Relaxed structures: Mg2LaPt

In Mg2LaPt, every Mg atom was replaced by Cd, In or Sn. Each began in the structure of Mg2LaPt, and the atoms and the lattice relaxed within its symmetry.

Mg2LaPt (Cmcm), relaxed in BEEF-vdW (VASP):
{"group": "Cmcm", "cell": {"a": 4.353, "b": 10.552, "c": 8.353}, "sites": [["La", "4c", 0, 0.0605, 0.75], ["Mg", "8f", 0, 0.3463, 0.5552], ["Pt", "4c", 0, 0.227, 0.25]]}

Cd2LaPt (Cmcm), relaxed in PBEsol (our DFT code):
{"group": "Cmcm", "cell": {"a": 4.26, "b": 10.014, "c": 8.455}, "sites": [["Cd", "8f", 0, 0.3558, 0.5481], ["La", "4c", 0, 0.066, 0.75], ["Pt", "4c", 0, 0.222, 0.25]]}

Cd2LaPt (Cmcm), relaxed in BEEF-vdW (VASP):
{"group": "Cmcm", "cell": {"a": 4.346, "b": 10.279, "c": 8.755}, "sites": [["Cd", "8f", 0, 0.3568, 0.5487], ["La", "4c", 0, 0.0669, 0.75], ["Pt", "4c", 0, 0.2256, 0.25]]}

Cd2LaPt (Cmcm), relaxed in HSE06 (our DFT code):
{"group": "Cmcm", "cell": {"a": 4.247, "b": 10.127, "c": 8.739}, "sites": [["Cd", "8f", 0, 0.3535, 0.5459], ["La", "4c", 0, 0.0644, 0.75], ["Pt", "4c", 0, 0.2235, 0.25]]}

In2LaPt (Cmcm), relaxed in PBEsol (our DFT code):
{"group": "Cmcm", "cell": {"a": 4.586, "b": 10.697, "c": 7.5}, "sites": [["In", "8f", 0, 0.3608, 0.5516], ["La", "4c", 0, 0.0766, 0.75], ["Pt", "4c", 0, 0.2082, 0.25]]}

In2LaPt (Cmcm), relaxed in BEEF-vdW (VASP):
{"group": "Cmcm", "cell": {"a": 4.678, "b": 10.893, "c": 7.727}, "sites": [["In", "8f", 0, 0.361, 0.5514], ["La", "4c", 0, 0.0765, 0.75], ["Pt", "4c", 0, 0.209, 0.25]]}

In2LaPt (Cmcm), relaxed in HSE06 (our DFT code):
{"group": "Cmcm", "cell": {"a": 4.56, "b": 10.92, "c": 7.621}, "sites": [["In", "8f", 0, 0.3577, 0.5517], ["La", "4c", 0, 0.0727, 0.75], ["Pt", "4c", 0, 0.213, 0.25]]}

Sn2LaPt (Cmcm), relaxed in PBEsol (our DFT code):
{"group": "Cmcm", "cell": {"a": 4.511, "b": 11.507, "c": 7.298}, "sites": [["La", "4c", 0, 0.0791, 0.75], ["Pt", "4c", 0, 0.1861, 0.25], ["Sn", "8f", 0, 0.3592, 0.5407]]}

Sn2LaPt (Cmcm), relaxed in BEEF-vdW (VASP):
{"group": "Cmcm", "cell": {"a": 4.603, "b": 11.721, "c": 7.471}, "sites": [["La", "4c", 0, 0.0802, 0.75], ["Pt", "4c", 0, 0.1838, 0.25], ["Sn", "8f", 0, 0.3602, 0.5413]]}

Sn2LaPt (Cmcm), relaxed in HSE06 (our DFT code):
{"group": "Cmcm", "cell": {"a": 4.511, "b": 11.824, "c": 7.313}, "sites": [["La", "4c", 0, 0.0778, 0.75], ["Pt", "4c", 0, 0.1842, 0.25], ["Sn", "8f", 0, 0.355, 0.5406]]}

In2LaPt (Cmcm), held on the lattice of Mg2LaPt, relaxed in r2SCAN (our DFT code):
{"group": "Cmcm", "cell": {"a": 4.326, "b": 10.46, "c": 8.294}, "sites": [["In", "8f", 0, 0.356, 0.5503], ["La", "4c", 0, 0.0661, 0.75], ["Pt", "4c", 0, 0.2245, 0.25]]}

In2LaPt (Cmcm), held on the lattice of Mg2LaPt, relaxed in PBEsol (our DFT code):
{"group": "Cmcm", "cell": {"a": 4.278, "b": 10.33, "c": 8.263}, "sites": [["In", "8f", 0, 0.3571, 0.5504], ["La", "4c", 0, 0.0658, 0.75], ["Pt", "4c", 0, 0.2251, 0.25]]}

In2LaPt (Cmcm), held on the lattice of Mg2LaPt, relaxed in BEEF-vdW (VASP):
{"group": "Cmcm", "cell": {"a": 4.352, "b": 10.551, "c": 8.354}, "sites": [["In", "8f", 0, 0.358, 0.5505], ["La", "4c", 0, 0.0662, 0.75], ["Pt", "4c", 0, 0.2255, 0.25]]}

In2LaPt (Cmcm), held on the lattice of Mg2LaPt, relaxed in HSE06 (our DFT code):
{"group": "Cmcm", "cell": {"a": 4.282, "b": 10.475, "c": 8.377}, "sites": [["In", "8f", 0, 0.3551, 0.5496], ["La", "4c", 0, 0.0648, 0.75], ["Pt", "4c", 0, 0.2256, 0.25]]}
